Relaxed structures: Fe2O3

One point defect at a time was put into Fe2O3: O vacancy; Fe vacancy; Li interstitial. The perfect cell has 40 atoms. Its lattice was held, and the atoms relaxed.

A neutral O vacancy in Fe2O3 (R-3c), 40-atom cell, spin-polarized, relaxed in PBEsol:
{"group": "C2", "cell": {"a": 10.331, "b": 9.396, "c": 6.982, "beta": 97.35}, "sites": [["Fe", "4c", 0.094, 0.7456, 0.9099], ["Fe", "4c", 0.0946, 0.7492, 0.4066], ["Fe", "4c", 0.0949, 0.2506, 0.4046], ["Fe", "4c", 0.095, 0.2508, 0.9044], ["Fe", "4c", 0.1467, 0.5073, 0.0884], ["Fe", "4c", 0.1544, 0.9986, 0.6007], ["Fe", "4c", 0.1545, 0.999, 0.0945], ["Fe", "4c", 0.1553, 0.5, 0.5922], ["O", "2a", 0, 0.0927, 0], ["O", "2b", 0, 0.4072, 0.5], ["O", "2b", 0, 0.906, 0.5], ["O", "4c", 0.0761, 0.3321, 0.1558], ["O", "4c", 0.0772, 0.6688, 0.6616], ["O", "4c", 0.0781, 0.8262, 0.1568], ["O", "4c", 0.0791, 0.1714, 0.6569], ["O", "4c", 0.1683, 0.9194, 0.8451], ["O", "4c", 0.1692, 0.4243, 0.8411], ["O", "4c", 0.1699, 0.579, 0.3387], ["O", "4c", 0.1715, 0.0783, 0.3441], ["O", "4c", 0.2482, 0.6571, 0.001], ["O", "4c", 0.2494, 0.8428, 0.5021]]}

A neutral Fe vacancy in Fe2O3 (R-3c), 40-atom cell, spin-polarized, relaxed in PBEsol:
{"group": "R3", "cell": {"a": 9.396, "c": 13.188}, "sites": [["Fe", "3a", 0, 0, 0.1541], ["Fe", "3a", 0, 0, 0.3465], ["Fe", "3a", 0, 0, 0.6667], ["Fe", "9b", 0.0015, 0.4968, 0.6524], ["Fe", "9b", 0.002, 0.5019, 0.3439], ["Fe", "9b", 0.167, 0.8327, 0.1787], ["Fe", "9b", 0.17, 0.3418, 0.4883], ["O", "9b", 0.001, 0.3419, 0.7516], ["O", "9b", 0.0014, 0.1574, 0.2504], ["O", "9b", 0.0088, 0.1741, 0.5843], ["O", "9b", 0.0108, 0.8339, 0.0831], ["O", "9b", 0.011, 0.6733, 0.5813], ["O", "9b", 0.1616, 0.481, 0.5862], ["O", "9b", 0.1643, 0.6756, 0.0832], ["O", "9b", 0.1649, 0.1609, 0.7458]]}

A neutral Li interstitial in Fe2O3 (R-3c), 40-atom cell, spin-polarized, relaxed in PBEsol:
{"group": "R-3", "cell": {"a": 9.396, "c": 13.188}, "sites": [["Fe", "6c", 0, 0, 0.1494], ["Fe", "6c", 0, 0, 0.3332], ["Fe", "18f", 0.0007, 0.501, 0.8441], ["Fe", "18f", 0.0016, 0.5014, 0.3464], ["Li", "3b", 0, 0, 0.5], ["O", "18f", 0.0006, 0.6575, 0.2503], ["O", "18f", 0.0014, 0.8427, 0.7544], ["O", "18f", 0.0072, 0.1727, 0.5849], ["O", "18f", 0.011, 0.8326, 0.0816]]}
